Relaxed structures: ZnSnSb2

In ZnSnSb2, one Zn atom in 8 was replaced by Be or Na. All runs used one cell of 32 atoms, in which the atoms and the lattice relaxed.

Be substituting for Zn in ZnSnSb2 (I-42d), 1 in 8, relaxed in r2SCAN:
{"group": "I-4", "cell": {"a": 8.895, "c": 25.174}, "sites": [["Be", "2b", 0, 0, 0.5], ["Sb", "8g", 0.012, 0.7734, 0.4411], ["Sb", "8g", 0.0128, 0.2661, 0.1858], ["Sb", "8g", 0.0131, 0.7627, 0.9371], ["Sb", "8g", 0.014, 0.2613, 0.6882], ["Sn", "4e", 0, 0, 0.2478], ["Sn", "4f", 0, 0.5, 0.5003], ["Sn", "8g", 0.2469, 0.7527, 0.6242], ["Zn", "2a", 0, 0, 0], ["Zn", "2c", 0, 0.5, 0.25], ["Zn", "2d", 0, 0.5, 0.75], ["Zn", "8g", 0.2454, 0.7524, 0.3763]]}

Be substituting for Zn in ZnSnSb2 (I-42d), 1 in 8, relaxed in PBEsol:
{"group": "I-4", "cell": {"a": 8.848, "c": 25.028}, "sites": [["Be", "2b", 0, 0, 0.5], ["Sb", "8g", 0.0126, 0.7749, 0.4414], ["Sb", "8g", 0.0138, 0.2673, 0.1857], ["Sb", "8g", 0.0143, 0.7638, 0.937], ["Sb", "8g", 0.0151, 0.2621, 0.6882], ["Sn", "4e", 0, 0, 0.2476], ["Sn", "4f", 0, 0.5, 0.5004], ["Sn", "8g", 0.2467, 0.7528, 0.6241], ["Zn", "2a", 0, 0, 0], ["Zn", "2c", 0, 0.5, 0.25], ["Zn", "2d", 0, 0.5, 0.75], ["Zn", "8g", 0.2446, 0.7526, 0.3765]]}

Na substituting for Zn in ZnSnSb2 (I-42d), 1 in 8, relaxed in r2SCAN:
{"group": "I-4", "cell": {"a": 8.957, "c": 25.654}, "sites": [["Na", "2b", 0, 0, 0.5], ["Sb", "8g", 0.0111, 0.2668, 0.6861], ["Sb", "8g", 0.0124, 0.7627, 0.9384], ["Sb", "8g", 0.0138, 0.7486, 0.4305], ["Sb", "8g", 0.0144, 0.2568, 0.1908], ["Sn", "4e", 0, 0, 0.2546], ["Sn", "4f", 0, 0.5, 0.0021], ["Sn", "8g", 0.2434, 0.7536, 0.1263], ["Zn", "2a", 0, 0, 0], ["Zn", "2c", 0, 0.5, 0.25], ["Zn", "2d", 0, 0.5, 0.75], ["Zn", "8g", 0.2432, 0.7542, 0.8732]]}

Na substituting for Zn in ZnSnSb2 (I-42d), 1 in 8, relaxed in PBEsol:
{"group": "I-4", "cell": {"a": 8.9, "c": 25.568}, "sites": [["Na", "2b", 0, 0, 0.5], ["Sb", "8g", 0.0122, 0.2682, 0.6861], ["Sb", "8g", 0.013, 0.7637, 0.9386], ["Sb", "8g", 0.0152, 0.7489, 0.4298], ["Sb", "8g", 0.0156, 0.2574, 0.191], ["Sn", "4e", 0, 0, 0.255], ["Sn", "4f", 0, 0.5, 0.0022], ["Sn", "8g", 0.2432, 0.7541, 0.1265], ["Zn", "2a", 0, 0, 0], ["Zn", "2c", 0, 0.5, 0.25], ["Zn", "2d", 0, 0.5, 0.75], ["Zn", "8g", 0.2415, 0.7545, 0.873]]}
